Relaxed structures: NpSb2

In NpSb2, every Sb atom was replaced by As or Bi. Each began in the structure of NpSb2, and the atoms and the lattice relaxed within its symmetry.

NpAs2 (Cmce), spin-polarized, relaxed in r2SCAN:
{"group": "Cmce", "cell": {"a": 5.759, "b": 5.599, "c": 16.803}, "sites": [["As", "8e", 0.25, 0.1297, 0.75], ["As", "8f", 0, 0.1267, 0.0608], ["Np", "8f", 0, 0.1292, 0.3879]]}

NpBi2 (Cmce), spin-polarized, relaxed in r2SCAN:
{"group": "Cmce", "cell": {"a": 6.503, "b": 6.392, "c": 18.081}, "sites": [["Bi", "8e", 0.25, 0.1218, 0.75], ["Bi", "8f", 0, 0.1433, 0.0692], ["Np", "8f", 0, 0.1438, 0.3929]]}
